Cd6SeTe5 (Cm)

The starting structure is that of CdTe (P6_3mc), with 1/6 of the Te replaced by Se in one ordered arrangement.

We optimised the atoms and lattice with plane-wave PBEsol in VASP, keeping the symmetry. We then ran the hybrid HSE06@PBE (GPAW) and r2SCAN (GPAW) on the result. For comparison we relaxed it with the machine-learned potential MACE-MPA-0+D3(BJ).

Computing times, on virtual CPUs of a shared server
Method | k-points | One run
PBEsol (VASP) | 5×5×3 | not given
r2SCAN (GPAW) | 5×5×3 | 12 min on 8 CPUs
HSE06@PBE (GPAW) | 3×3×2 | 8 min on 4 CPUs
MACE-MPA-0+D3(BJ) | n/a | under 1 s on 1 CPU
One run is the wall time to compute the 12-atom cell from scratch, at fixed geometry with those k-points, plus any analysis of its bands, orbitals and charges, which differs between methods.

Spin-orbit coupling is left out of the properties listed below, though the crystal holds Te.

The crystal is monoclinic (Cm). Its primitive cell in extended XYZ format, in Å:
12
Lattice="11.772 -2.274 -0.0036 11.772 2.274 -0.0036 -0.0023 0 7.4382" pbc="T T T"
Se 10.429 0 4.611
Cd 2.602 0 0.022
Cd 12.942 0 3.756
Cd 18.344 0 0.023
Cd 5.225 0 3.754
Cd 10.46 0 7.267
Cd 21.049 0 3.742
Te 2.557 0 4.656
Te 13.036 0 0.941
Te 18.377 0 4.654
Te 5.236 0 0.95
Te 20.995 0 0.913

Property | Method and value
Band gap (eV) | PBEsol gives 0.51, HSE06@PBE gives 1.32, r2SCAN gives 1.09
Formation energy (eV/atom) | PBEsol gives −0.398, MACE-MPA-0+D3(BJ) gives −0.389
Volume per atom (Å³) | PBEsol gives 33.19, MACE-MPA-0+D3(BJ) gives 34.02
Bulk modulus (GPa) | MACE-MPA-0+D3(BJ) gives 39
Harmonic-mean electron mass (m_e) | PBEsol gives 0.054
Harmonic-mean hole mass (m_e) | PBEsol gives 0.15

In PBEsol the gap is direct; the valence edge is mainly Te p; the conduction edge is mainly Cd s and Te s.

At 0 K, MACE-MPA-0+D3(BJ) finds no imaginary vibration in a supercell of 24 atoms.